BaPdZnSb2 (P4/nmm)

The starting structure is a calculated one from the Open Quantum Materials Database.

How was it computed?
PBEsol: plane-wave DFT (our DFT code), gave the structure
PET-MAD-S 1.6: machine-learned potential, relaxed for itself

Computing times, on virtual CPUs of a shared AMD EPYC server
Method | k-points | One run
PBEsol (our DFT code) | 7×7×3 | 63 s on 1 CPU
r2SCAN (VASP) | 7×7×3 | not given
OFR2 (VASP) | 7×7×3 | not given
HSE06 (our DFT code) | 7×7×3 | 89 s on 8 CPUs
HSE03+SOC (our DFT code) | 7×7×3 | 3.6 min on 16 CPUs
PET-MAD-S 1.6 | n/a | under 1 s on 1 CPU
One run is the wall time to compute the 10-atom cell from scratch, at fixed geometry with those k-points, plus any analysis of its bands, orbitals and charges, which differs between methods.

The density of states is a broadened average over interpolated bands, and can be 20% or more from the value at the Fermi level itself.

Where are the atoms?
The crystal is tetragonal (P4/nmm). Its primitive cell in fractional coordinates:
a, b, c = 4.764, 4.764, 10.745 Å; α, β, γ = 90°, 90°, 90°
Zn 0 0 0
Zn 0.5 0.5 0
Pd 0 0.5 0.6197
Pd 0.5 0 0.3803
Sb 0 0 0.5
Sb 0.5 0.5 0.5
Sb 0 0.5 0.8693
Sb 0.5 0 0.1307
Ba 0 0.5 0.2506
Ba 0.5 0 0.7494

What is known of its stability?
At 0 K, PBEsol finds no imaginary vibration at the zone centre.

What does the calculation predict?
Property | PBEsol | PET-MAD-S 1.6
Formation energy (eV/atom) | −0.707 | −0.775
Volume per atom (Å³) | 24.38 | 25.26
Bulk modulus (GPa) | 67 | 59
Density of states at E_F (states/eV per atom) | 0.30 | n/a
Shear modulus (GPa) | 27 | 25
Debye temperature from elasticity (K) | 217 | 211
Highest phonon at Γ (cm⁻¹) | 172 | 171

It has no band gap in PBEsol. It has none in HSE06 or HSE03+SOC either.